Ta4Co8AlAg3 (I4/mmm)

This crystal was modelled from TaCo2Ag (P4/mmm; itself made from TaCo3 by substitution) by replacing 25% of the Ag by Al in an ordered pattern.

The geometry is from PBE (VASP, 450 eV cutoff) under symmetry constraints. Values from the machine-learned potential PET-OMat-S follow a separate relaxation.

Computing times, on virtual CPUs of a shared server
Method | k-points | One run
PBE (VASP) | 6×6×6 | 2.4 min on 4 CPUs
PET-OMat-S | n/a | under 1 s on 1 CPU
One run is the wall time to compute the 16-atom cell from scratch, at fixed geometry with those k-points, plus any analysis of its bands, orbitals and charges, which differs between methods.

The density of states is a broadened average over interpolated bands, and can be 20% or more from the value at the Fermi level itself. The orbitals' densities at the program's own Fermi level add up to more than the PBE density of states. Two such values in three are over 10% too low, and some by half. The properties listed below are for a state with no moment on Co.

data_Ta4Co8AlAg3
_symmetry_space_group_name_H-M 'I4/mmm'
_symmetry_Int_Tables_number 139
_cell_length_a 8.163
_cell_length_b 8.163
_cell_length_c 6.5
_cell_angle_alpha 90
_cell_angle_beta 90
_cell_angle_gamma 90
loop_
_atom_site_label
_atom_site_fract_x
_atom_site_fract_y
_atom_site_fract_z
Co1 0 0.2422 0.2351
Al1 0 0 0
Ag1 0 0.5 0
Ag2 0 0 0.5
Ta1 0.2546 0.2546 0

Method | Formation energy (eV/atom) | Volume per atom (Å³) | Bulk modulus (GPa) | Density of states within 0.4 eV of E_F (states/eV per atom)
PBE | −0.015 | 13.54 | n/a | 0.64
PET-OMat-S | −0.023 | 13.55 | 194 | n/a

It has no band gap in PBE, and the states at the Fermi level are mainly Co d. The force field EAM has no result, as it relaxes the crystal to another structure.

At 0 K, PET-OMat-S finds no imaginary vibration at the zone centre. Its PBE energy of mixing from TaCo2Ag and TaCo2Al in the P4/mmm structure is +7 meV/atom.